Relaxed structures: Au6AgSn8

In Au6AgSn8, one Sn atom in 16 (6-fold site) was replaced by As or In. All runs used one cell of 30 atoms, in which the atoms and the lattice relaxed.

Au6AgSn8 (R-3), relaxed in r2SCAN:
{"group": "R-3", "cell": {"a": 8.081, "c": 19.124}, "sites": [["Ag", "3a", 0, 0, 0], ["Au", "18f", 0.0056, 0.3488, 0.9241], ["Sn", "6c", 0, 0, 0.332], ["Sn", "18f", 0.0056, 0.3195, 0.1061]]}

Au6AgSn8 (R-3), relaxed in PBEsol:
{"group": "R-3", "cell": {"a": 8.061, "c": 18.662}, "sites": [["Ag", "3a", 0, 0, 0], ["Au", "18f", 0.0044, 0.3475, 0.9273], ["Sn", "6c", 0, 0, 0.3324], ["Sn", "18f", 0.0048, 0.3188, 0.1059]]}

As substituting for Sn (6-fold site) in Au6AgSn8 (R-3), 1 in 16, relaxed in r2SCAN:
{"group": "R3", "cell": {"a": 8.084, "c": 37.926}, "sites": [["Ag", "3a", 0, 0, 0.0006], ["Ag", "3a", 0, 0, 0.5003], ["As", "3a", 0, 0, 0.8407], ["Au", "9b", 0.001, 0.6975, 0.87], ["Au", "9b", 0.0051, 0.382, 0.7932], ["Au", "9b", 0.0183, 0.3336, 0.295], ["Au", "9b", 0.0268, 0.6798, 0.3726], ["Sn", "3a", 0, 0, 0.1644], ["Sn", "3a", 0, 0, 0.3333], ["Sn", "3a", 0, 0, 0.6653], ["Sn", "9b", 0.0008, 0.6902, 0.946], ["Sn", "9b", 0.0121, 0.3159, 0.0524], ["Sn", "9b", 0.0334, 0.3389, 0.2188], ["Sn", "9b", 0.0528, 0.6766, 0.4505]]}

As substituting for Sn (6-fold site) in Au6AgSn8 (R-3), 1 in 16, relaxed in PBEsol:
{"group": "R3", "cell": {"a": 8.039, "c": 37.132}, "sites": [["Ag", "3a", 0, 0, 0], ["Ag", "3a", 0, 0, 0.5], ["As", "3a", 0, 0, 0.8368], ["Au", "9b", 0.0005, 0.3232, 0.1316], ["Au", "9b", 0.0011, 0.655, 0.0364], ["Au", "9b", 0.0069, 0.6926, 0.8681], ["Au", "9b", 0.0164, 0.3355, 0.2965], ["Sn", "3a", 0, 0, 0.1661], ["Sn", "3a", 0, 0, 0.3335], ["Sn", "3a", 0, 0, 0.666], ["Sn", "9b", 0.0017, 0.6532, 0.1145], ["Sn", "9b", 0.0029, 0.6891, 0.9461], ["Sn", "9b", 0.018, 0.35, 0.7206], ["Sn", "9b", 0.0283, 0.3456, 0.2187]]}

In substituting for Sn (6-fold site) in Au6AgSn8 (R-3), 1 in 16, relaxed in r2SCAN:
{"group": "R3", "cell": {"a": 8.073, "c": 38.144}, "sites": [["Ag", "3a", 0, 0, 0.0002], ["Ag", "3a", 0, 0, 0.5], ["Au", "9b", 0.0029, 0.3494, 0.5372], ["Au", "9b", 0.005, 0.3507, 0.038], ["Au", "9b", 0.0164, 0.6769, 0.2953], ["Au", "9b", 0.0172, 0.6776, 0.7961], ["In", "3a", 0, 0, 0.1666], ["Sn", "3a", 0, 0, 0.3335], ["Sn", "3a", 0, 0, 0.6663], ["Sn", "3a", 0, 0, 0.8337], ["Sn", "9b", 0.0046, 0.3186, 0.4472], ["Sn", "9b", 0.0061, 0.3193, 0.9466], ["Sn", "9b", 0.0199, 0.6714, 0.2194], ["Sn", "9b", 0.0212, 0.6718, 0.7201]]}

In substituting for Sn (6-fold site) in Au6AgSn8 (R-3), 1 in 16, relaxed in PBEsol:
{"group": "R3", "cell": {"a": 8.051, "c": 37.252}, "sites": [["Ag", "3a", 0, 0, 0.0003], ["Ag", "3a", 0, 0, 0.5001], ["Au", "9b", 0.0022, 0.3488, 0.5356], ["Au", "9b", 0.0047, 0.3498, 0.0363], ["Au", "9b", 0.0152, 0.6764, 0.297], ["Au", "9b", 0.0168, 0.6777, 0.7977], ["In", "3a", 0, 0, 0.1666], ["Sn", "3a", 0, 0, 0.3333], ["Sn", "3a", 0, 0, 0.6664], ["Sn", "3a", 0, 0, 0.8336], ["Sn", "9b", 0.0046, 0.3175, 0.4472], ["Sn", "9b", 0.0059, 0.3188, 0.9466], ["Sn", "9b", 0.0207, 0.6709, 0.2194], ["Sn", "9b", 0.0216, 0.6718, 0.72]]}
